Computed properties of HfIr2Cu (P4/mmm)

HfIr2Cu was modelled from HfRh2Cu (P4/mmm) by replacing Rh by Ir.

Structure relaxed by r2SCAN in our DFT code. Relaxed separately: the hybrid HSE06 (our DFT code), the machine-learned potential MACE-MPA-0 and LDA (our DFT code).

Computing times, on virtual CPUs of a shared AMD EPYC server
Method | k-points | One run
r2SCAN (our DFT code) | 9×9×9 | 37 s on 1 CPU
r2SCAN (VASP) | 9×9×9 | not given
LDA (our DFT code) | 9×9×9 | 20 s on 1 CPU
r2SCAN+SOC (VASP) | 9×9×9 | not given
TPSS (VASP) | 9×9×9 | not given
HSE06 (our DFT code) | 7×7×7 | 34 s on 2 CPUs
RPA@PBEsol (VASP) | n/a | not given
MACE-MPA-0 | n/a | under 1 s on 1 CPU
One run is the wall time to compute the 4-atom cell from scratch, at fixed geometry with those k-points, plus any analysis of its bands, orbitals and charges, which differs between methods. The RPA's time for a cell covers about twenty starts of its program, on the primitive cell and several k-meshes, which count as one run.

The Fermi velocity is from interpolated bands, which at times puts it 10 to 20% too low. HSE06 tends to make a metal's bands too wide and its moments too large, so a GGA is often nearer to measurement. The density of states is a broadened average over interpolated bands, and can be 20% or more from the value at the Fermi level itself.

data_HfIr2Cu
_symmetry_space_group_name_H-M 'P4/mmm'
_symmetry_Int_Tables_number 123
_cell_length_a 3.982
_cell_length_b 3.982
_cell_length_c 3.747
_cell_angle_alpha 90
_cell_angle_beta 90
_cell_angle_gamma 90
loop_
_atom_site_label
_atom_site_fract_x
_atom_site_fract_y
_atom_site_fract_z
Cu1 0.5 0.5 0
Ir1 0 0.5 0.5
Hf1 0 0 0

Property | r2SCAN | HSE06 | MACE-MPA-0 | LDA
Formation energy (eV/atom) | −0.638 | −0.655 | −0.635 | −0.596
Volume per atom (Å³) | 14.85 | 14.85 | 15.04 | 14.31
Bulk modulus (GPa) | n/a | 241 | 250 | 267
Density of states at E_F (states/eV per atom) | 0.80 | 0.58 | n/a | 0.77
Shear modulus (GPa) | n/a | 112 | 117 | 119
Debye temperature from elasticity (K) | n/a | 342 | 350 | 351
Highest phonon at Γ (cm⁻¹) | 205 | 206 | 206 | 210
Mean Fermi velocity (10⁵ m/s) | 3.1 | 4.2 | n/a | 3.3

It has no band gap in r2SCAN, and the states at the Fermi level are mainly Ir d. It has none in HSE06 either.

At 0 K, r2SCAN finds no imaginary vibration at the zone centre. The RPA's numerical error is about 5 meV per atom in a crystal with a clear gap and 15 in one without (40 in a magnetic metal), or at times three times that, so it doesn't resolve smaller differences. In RPA@PBEsol (VASP), at the r2SCAN geometry and so with some strain energy, this crystal's formation energy from the elements is −0.594 eV/atom.